Relaxed structures: KNaTiO3

One point defect at a time was put into KNaTiO3: Na vacancy; K vacancy. The perfect cell has 36 atoms. Its lattice was held, and the atoms relaxed.

KNaTiO3 (C2/c), relaxed in PBEsol (VASP):
{"group": "C2/c", "cell": {"a": 5.761, "b": 10.988, "c": 5.441, "beta": 97.55}, "sites": [["K", "4e", 0, 0.2606, 0.25], ["Na", "4e", 0, 0.4223, 0.75], ["O", "4e", 0, 0.2141, 0.75], ["O", "8f", 0.2146, 0.0253, 0.496], ["Ti", "4e", 0, 0.0531, 0.75]]}

A neutral Na vacancy in KNaTiO3 (C2/c), 36-atom cell, spin-polarized, relaxed in PBEsol (VASP):
35
Lattice="-2.1722 -5.494 -5.3908 -2.1722 5.494 -5.3908 6.4686 0 -5.4013" pbc="T T T"
Ti 1.909 -0.606 -14.834
O 0.504 -0.311 -13.457
O 2.952 0.31 -13.53
Ti 1.579 0.606 -12.175
O 1.555 2.367 -12.172
K 1.698 -2.808 -12.141
Na -1.277 -0.878 -12.089
O -3.106 -0.307 -10.762
O 2.615 -0.219 -10.818
O 0.162 0.299 -10.75
K 4.168 -2.463 -9.639
Na 4.145 0.834 -9.5
O 1.239 -2.326 -9.44
Ti 1.239 -0.557 -9.44
Na -1.667 0.834 -9.38
K 1.239 2.859 -9.44
O 4.103 3.118 -9.441
K -1.69 -2.463 -9.241
O -0.137 -0.219 -8.062
O 2.317 0.299 -8.13
Na 3.756 -0.878 -6.791
O -1.995 -3.25 -6.739
K 0.78 -2.808 -6.739
Ti 0.899 0.606 -6.705
O 0.924 2.367 -6.707
K -1.995 2.454 -6.739
O 1.974 -0.311 -5.423
O 5.205 0.206 -5.399
O -0.474 0.31 -5.35
O 0.547 -2.376 -4.048
Ti 0.569 -0.606 -4.046
Na 3.411 0.873 -4.049
O -0.884 -0.307 -2.717
O 1.618 0.206 -2.7
Ti 0.177 0.507 -1.349

A neutral K vacancy in KNaTiO3 (C2/c), 36-atom cell, spin-polarized, relaxed in PBEsol (VASP):
35
Lattice="-2.1722 -5.494 -5.3908 -2.1722 5.494 -5.3908 6.4686 0 -5.4013" pbc="T T T"
Ti 1.932 -0.584 -14.84
O 0.488 -0.28 -13.474
O 2.953 0.265 -13.484
O 1.401 2.331 -12.157
Ti 1.529 0.581 -12.144
O 2.621 -0.291 -10.826
O -3.096 -0.161 -10.731
O 0.146 0.224 -10.743
Na 4.117 0.936 -9.611
K 4.22 -2.639 -9.374
O 1.239 -2.387 -9.44
Ti 1.239 -0.627 -9.44
K 1.239 2.882 -9.44
O 4.134 3.163 -9.365
Na -1.639 0.936 -9.269
O -0.143 -0.291 -8.054
O 2.332 0.224 -8.137
K 0.831 -2.893 -6.75
Na 3.824 -0.907 -6.785
O -1.995 -3.137 -6.739
Na -1.995 -0.804 -6.739
Ti 0.949 0.581 -6.736
O 1.077 2.331 -6.723
K 3.819 2.601 -6.739
Na 0.827 4.587 -6.705
O 1.991 -0.28 -5.406
O -0.475 0.265 -5.396
O 5.216 0.251 -5.412
O 0.517 -2.331 -4.124
K 0.43 2.855 -4.115
Ti 0.546 -0.584 -4.04
Na 3.411 0.86 -4.049
O -0.894 -0.161 -2.747
O 1.607 0.251 -2.687
Ti 0.177 0.593 -1.349
